Crystal record: Zr2FeIn (P4/mmm)

The starting structure is a calculated one from the Alexandria database (agm003178214).

Structure relaxed by PBEsol in our DFT code. Also run on that structure: the hybrid HSE06 (our DFT code). Relaxed separately: the machine-learned potential MACE-MPA-0 and r2SCAN (our DFT code).

Computing times, on virtual CPUs of a shared AMD EPYC server
Method | k-points | One run
PBEsol (our DFT code) | 11×11×5 | 28 s on 1 CPU
r2SCAN (our DFT code) | 11×11×5 | 35 s on 1 CPU
rMS-RPBEl (VASP) | 11×11×5 | not given
HSE06 (our DFT code) | 10×10×5 | 2.3 min on 6 CPUs
MACE-MPA-0 | n/a | under 1 s on 1 CPU
PBEsol+DMFT (w2dynamics) | 12×12×6 | not given
One run is the wall time to compute the 4-atom cell from scratch, at fixed geometry with those k-points, plus any analysis of its bands, orbitals and charges, which differs between methods. DMFT's k-points and times are for primitive cells, which can have fewer atoms, and one run covers its bands and all the iterations of its loop.

The Fermi velocity is from interpolated bands, which at times puts it 10 to 20% too low. HSE06 tends to make a metal's bands too wide and its moments too large, so a GGA is often nearer to measurement. The density of states is a broadened average over interpolated bands, and can be 20% or more from the value at the Fermi level itself. The spins were started parallel, and another order may lie lower.

data_Zr2FeIn
_symmetry_space_group_name_H-M 'P4/mmm'
_symmetry_Int_Tables_number 123
_cell_length_a 3.143
_cell_length_b 3.143
_cell_length_c 7.52
_cell_angle_alpha 90
_cell_angle_beta 90
_cell_angle_gamma 90
loop_
_atom_site_label
_atom_site_fract_x
_atom_site_fract_y
_atom_site_fract_z
Fe1 0.5 0.5 0
Zr1 0 0 0.2061
In1 0.5 0.5 0.5

At 0 K, PBEsol finds no imaginary vibration at the zone centre.

Property | PBEsol | HSE06 | MACE-MPA-0 | r2SCAN
Formation energy (eV/atom) | −0.260 | n/a | −0.231 | −0.237
Spin moment per atom (μB) | 0.16 | 0.20 | n/a | 0.23
Volume per atom (Å³) | 18.57 | n/a | 19.30 | 19.54
Bulk modulus (GPa) | 114 | n/a | 104 | 107
Density of states at E_F (states/eV per atom) | 0.81 | 0.45 | n/a | 0.48
Shear modulus (GPa) | 15 | n/a | 26 | 33
Highest phonon at Γ (cm⁻¹) | 202 | n/a | 175 | 201
Mean Fermi velocity (10⁵ m/s) | 2.8 | n/a | n/a | 3.3

It has no band gap in PBEsol, and the states at the Fermi level are mainly Zr d and Fe d. It has none in HSE06 either. With 15×15×6 k-points in place of 11×11×5, PBEsol gives a mean Fermi velocity of 3.1 × 10⁵ m/s. Dynamical mean-field theory (PBEsol+DMFT in w2dynamics; U = 6.6 eV and J = 0.82 eV on Fe d) describes the paramagnet at 600 K. Such results depend on U and J. The paramagnet is a metal whose quasiparticles are damped, so its mass enhancement is rough. It has a mass enhancement of 1.7 and unscreened d moments of up to 0.7 μB.